W3MoSe12 (P4/mmm)

W3MoSe12 was built from W3MoO12 (P4/mmm; itself made from WO3 by substitution) by replacing O by Se.

Method
Structure relaxed by PBEsol in the program VASP. Also run on that structure: LAK (VASP). Relaxed separately: the machine-learned potential PET-MAD-S 1.6.

Computing times, on virtual CPUs of a shared server
Method | k-points | One run
PBEsol (VASP) | 4×4×7 | 3.6 min on 12 CPUs
LAK (VASP) | 4×4×7 | 4.3 min on 12 CPUs
PET-MAD-S 1.6 | n/a | under 1 s on 1 CPU
One run is the wall time to compute the 16-atom cell from scratch, at fixed geometry with those k-points, plus any analysis of its bands, orbitals and charges, which differs between methods.

A machine-learned potential finds that this structure, once disturbed, distorts and gains at least 361 meV per atom. The density of states is a broadened average over interpolated bands, and can be 20% or more from the value at the Fermi level itself.

Structure
The crystal is tetragonal (P4/mmm). Its primitive cell in POSCAR format:
W3MoSe12
1.0
-9.7679 0 0
0 -9.7679 0
0 0 4.8971
Se Mo W
12 1 3
Direct
0 0.5 0.5
0 0.7493 0
0.2501 0.5 0
0 0 0.5
0 0.2507 0
0.2507 0 0
0.5 0.5 0.5
0.5 0.7499 0
0.7499 0.5 0
0.5 0 0.5
0.5 0.2501 0
0.7493 0 0
0 0 0
0 0.5 0
0.5 0.5 0
0.5 0 0

Properties
Formation energy (eV/atom): PBEsol gives 0.230
Volume per atom (Å³): PBEsol gives 29.20, PET-MAD-S 1.6 gives 29.25
Bulk modulus (GPa): PET-MAD-S 1.6 gives 78
Density of states within 0.4 eV of E_F (states/eV per atom): PBEsol gives 0.70, LAK gives 0.64
Highest phonon at Γ (cm⁻¹): PET-MAD-S 1.6 gives 286

It has no band gap in PBEsol, and the states at the Fermi level are mainly Se p. With 5×5×10 k-points in place of 4×4×7, PBEsol gives a density of states within 0.4 eV of E_F of 0.76 states/eV per atom.

Stability
At 0 K, local-orbital PBE in the program CP2K finds it unstable, with imaginary vibration at the zone centre (down to 88i cm⁻¹). In PBEsol it is unstable against its elements.